Relaxed structures: ScIn3O6

The amount of Cd in ScIn3O6 was varied, by putting it in place of one In atom (site 2 of 3) in cells of 40 and 20 atoms. In each cell the atoms and the lattice relaxed.

Cd substituting for In (site 2 of 3) in ScIn3O6 (R3), 8.33% Cd, spin-polarized, relaxed in PBEsol (VASP):
{"group": "R3", "cell": {"a": 10.946, "c": 14.528}, "sites": [["Cd", "3a", 0, 0, 0.6411], ["In", "3a", 0, 0, 0.3582], ["In", "3a", 0, 0, 0.8553], ["In", "9b", 0.0002, 0.4999, 0.3586], ["In", "9b", 0.0003, 0.5001, 0.6435], ["In", "9b", 0.0014, 0.5009, 0.8574], ["O", "9b", 0.0188, 0.8395, 0.0831], ["O", "9b", 0.0192, 0.3392, 0.0827], ["O", "9b", 0.0209, 0.6863, 0.582], ["O", "9b", 0.022, 0.1939, 0.5814], ["O", "9b", 0.1473, 0.0033, 0.2477], ["O", "9b", 0.1561, 0.1525, 0.7539], ["O", "9b", 0.1614, 0.6797, 0.0837], ["O", "9b", 0.1652, 0.4792, 0.5814], ["Sc", "3a", 0, 0, 0.1445], ["Sc", "9b", 0.0012, 0.5, 0.1449]]}

Cd substituting for In (site 2 of 3) in ScIn3O6 (R3), 16.7% Cd, spin-polarized, relaxed in PBEsol (VASP):
20
Lattice="-2.7401 4.746 0 2.7401 4.746 0 0 -3.164 -9.714" pbc="T T T"
In 0 0 -9.365
O 0.796 1.767 -8.488
O -1.608 3.173 -8.488
O 0.812 4.552 -8.488
In 0 6.328 -7.603
Sc 0 3.164 -6.991
O -1.048 1.62 -6.126
O 1.861 3.029 -6.126
O -0.814 4.843 -6.126
In 0 0 -5.225
Cd 0 6.328 -4.488
O 0.738 1.368 -3.6
O -1.925 3.423 -3.6
O 1.187 4.701 -3.6
In 0 3.164 -2.76
Sc 0 0 -2.084
O -0.785 1.712 -1.207
O 1.65 3.21 -1.207
O -0.865 4.57 -1.207
In 0 6.328 -0.362
